Relaxed structures: Al2AsSb

Biaxial strain was applied to Al2AsSb in the (0001) plane. Positive strain is tensile. Indices refer to the conventional cell of the ordered crystal (R3m). On the cubic axes of the simpler crystal in which As and Sb aren't told apart, (0001) is of the type {111}. The atoms and the rest of the lattice relaxed, so that the only stress is the imposed one.

Al2AsSb (R3m), -1.5% biaxial strain in the (0001) plane, relaxed in PBE (VASP):
{"group": "R3m", "cell": {"a": 4.166, "c": 20.93}, "sites": [["Al", "3a", 0, 0, 0.0047], ["Al", "3a", 0, 0, 0.4938], ["As", "3a", 0, 0, 0.3751], ["Sb", "3a", 0, 0, 0.8764]]}

Al2AsSb (R3m), -0.75% biaxial strain in the (0001) plane, relaxed in PBE (VASP):
{"group": "R3m", "cell": {"a": 4.198, "c": 20.85}, "sites": [["Al", "3a", 0, 0, 0.5059], ["Al", "3a", 0, 0, 0.9951], ["As", "3a", 0, 0, 0.6251], ["Sb", "3a", 0, 0, 0.124]]}

Al2AsSb (R3m), +0.75% biaxial strain in the (0001) plane, relaxed in PBE (VASP):
{"group": "R3m", "cell": {"a": 4.261, "c": 20.695}, "sites": [["Al", "3a", 0, 0, 0.0054], ["Al", "3a", 0, 0, 0.4948], ["As", "3a", 0, 0, 0.3745], ["Sb", "3a", 0, 0, 0.8754]]}

Al2AsSb (R3m), +1.5% biaxial strain in the (0001) plane, relaxed in PBE (VASP):
{"group": "R3m", "cell": {"a": 4.293, "c": 20.62}, "sites": [["Al", "3a", 0, 0, 0.0056], ["Al", "3a", 0, 0, 0.4951], ["As", "3a", 0, 0, 0.3743], ["Sb", "3a", 0, 0, 0.875]]}

Al2AsSb (R3m), +1.5% biaxial strain in the (0001) plane, other dimensions held, relaxed in PBE (VASP) (doubtful):
{"group": "R3m", "cell": {"a": 4.293, "c": 20.776}, "sites": [["Al", "3a", 0, 0, 0.0053], ["Al", "3a", 0, 0, 0.4949], ["As", "3a", 0, 0, 0.3746], ["Sb", "3a", 0, 0, 0.8752]]}
